Relaxed structures: ScNbO4

Hydrostatic pressure was applied to ScNbO4. The atoms and the lattice relaxed at each pressure.

ScNbO4 (P-4m2), at 3 GPa, relaxed in PBEsol (VASP):
{"group": "P-4m2", "cell": {"a": 3.468, "c": 5.117}, "sites": [["Nb", "1a", 0, 0, 0], ["O", "2g", 0, 0.5, 0.2904], ["O", "2g", 0, 0.5, 0.8188], ["Sc", "1c", 0.5, 0.5, 0.5]]}

ScNbO4 (P-4m2), at 6 GPa, relaxed in PBEsol (VASP):
{"group": "P-4m2", "cell": {"a": 3.456, "c": 5.079}, "sites": [["Nb", "1a", 0, 0, 0], ["O", "2g", 0, 0.5, 0.2886], ["O", "2g", 0, 0.5, 0.8157], ["Sc", "1c", 0.5, 0.5, 0.5]]}

ScNbO4 (P-4m2), at 9 GPa, relaxed in PBEsol (VASP):
{"group": "P-4m2", "cell": {"a": 3.444, "c": 5.045}, "sites": [["Nb", "1a", 0, 0, 0], ["O", "2g", 0, 0.5, 0.2868], ["O", "2g", 0, 0.5, 0.8128], ["Sc", "1c", 0.5, 0.5, 0.5]]}
